Relaxed structures: Mg4AlSb

One point defect at a time was put into Mg4AlSb: Sb-on-Mg antisite (10-fold site); Sb vacancy. The perfect cell has 24 atoms. Its lattice was held, and the atoms relaxed.

A neutral Sb-on-Mg antisite (10-fold site) in Mg4AlSb (R-3m), 24-atom cell, relaxed in PBEsol (VASP):
{"group": "R3m", "cell": {"a": 9.376, "c": 23.651}, "sites": [["Al", "3a", 0, 0, 0.5015], ["Al", "9b", 0.1701, 0.3402, 0.8338], ["Mg", "3a", 0, 0, 0.1275], ["Mg", "3a", 0, 0, 0.3841], ["Mg", "3a", 0, 0, 0.6178], ["Mg", "9b", 0.0008, 0.5004, 0.3844], ["Mg", "9b", 0.0058, 0.5029, 0.1309], ["Mg", "9b", 0.0114, 0.5057, 0.6164], ["Mg", "9b", 0.1669, 0.3337, 0.2036], ["Sb", "3a", 0, 0, 0.0044], ["Sb", "3a", 0, 0, 0.8541], ["Sb", "9b", 0.0001, 0.5001, 0.0013]]}

A neutral Sb vacancy in Mg4AlSb (R-3m), 24-atom cell, relaxed in PBEsol (VASP):
{"group": "R-3m", "cell": {"a": 9.376, "c": 23.651}, "sites": [["Al", "3b", 0, 0, 0.5], ["Al", "9d", 0, 0.5, 0.5], ["Mg", "6c", 0, 0, 0.1355], ["Mg", "6c", 0, 0, 0.3811], ["Mg", "18h", 0.0011, 0.5005, 0.8714], ["Mg", "18h", 0.034, 0.517, 0.6198], ["Sb", "9e", 0, 0.5, 0]]}
